Cu3Ag6Pd3Sn4 (Cm)

Cu3Ag6Pd3Sn4 was derived from Cu3Sn (Pmmn) by making a 1 + 1 superlattice of Cu and Ag (100) planes, then replacing 50% of the Cu by Pd in an ordered pattern.

How was it computed?
The geometry is from r2SCAN (our DFT code, 500 eV cutoff) under symmetry constraints. Values from PBEsol (our DFT code) and the machine-learned potential SevenNet-0 follow a separate relaxation.

Computing times, on virtual CPUs of a shared AMD EPYC server
Method | k-points | One run
r2SCAN (our DFT code) | 6×6×6 | 3.4 min on 6 CPUs
r2SCAN (VASP) | 6×6×6 | not given
PBEsol (our DFT code) | 6×6×6 | 5 min on 2 CPUs
r2SCAN+rVV10 (our DFT code) | 6×6×6 | 3.3 min on 2 CPUs
HSE06 (our DFT code) | 6×6×6 | 9.8 min on 16 CPUs
SevenNet-0 | n/a | under 1 s on 1 CPU
One run is the wall time to compute the 16-atom cell from scratch, at fixed geometry with those k-points, plus any analysis of its bands, orbitals and charges, which differs between methods.

The density of states is a broadened average over interpolated bands, and can be 20% or more from the value at the Fermi level itself.

Where are the atoms?
The crystal is monoclinic (Cm). Its primitive cell in POSCAR format:
Cu3Ag6Pd3Sn4
1.0
-0.0014 -4.9076 4.6536
0.0014 4.9076 4.6536
-5.9173 -0.0015 -4.6536
Ag Cu Pd Sn
6 3 3 4
Direct
0.4122 0.5967 0.5055
0.9088 0.0934 0.5055
0.0346 0.7111 0.2443
0.5332 0.2097 0.2443
0.284 0.9561 0.7579
0.8018 0.4739 0.7579
0.0893 0.9147 0.004
0.5834 0.4065 0.9899
0.2103 0.5385 0.7488
0.4431 0.7621 0.2053
0.9728 0.2945 0.2673
0.7202 0.0491 0.7694
0.157 0.3334 0.0024
0.6691 0.8455 0.0024
0.3499 0.154 0.5038
0.8302 0.6609 0.4912

What does the calculation predict?
Formation energy (eV/atom): r2SCAN gives −0.074, PBEsol gives −0.134, SevenNet-0 gives −0.135
Volume per atom (Å³): r2SCAN gives 16.89, PBEsol gives 16.44, SevenNet-0 gives 17.32
Bulk modulus (GPa): SevenNet-0 gives 97
Density of states within 0.4 eV of E_F (states/eV per atom): r2SCAN gives 0.32, PBEsol gives 0.34

It has no band gap in r2SCAN. It has none in HSE06 either.

What is known of its stability?
At 0 K, SevenNet-0 finds no imaginary vibration in a supercell of 64 atoms. Its r2SCAN energy of mixing from Cu3Ag3Sn2 and Ag3Pd3Sn2 in the Pmm2 structure is −14 meV/atom.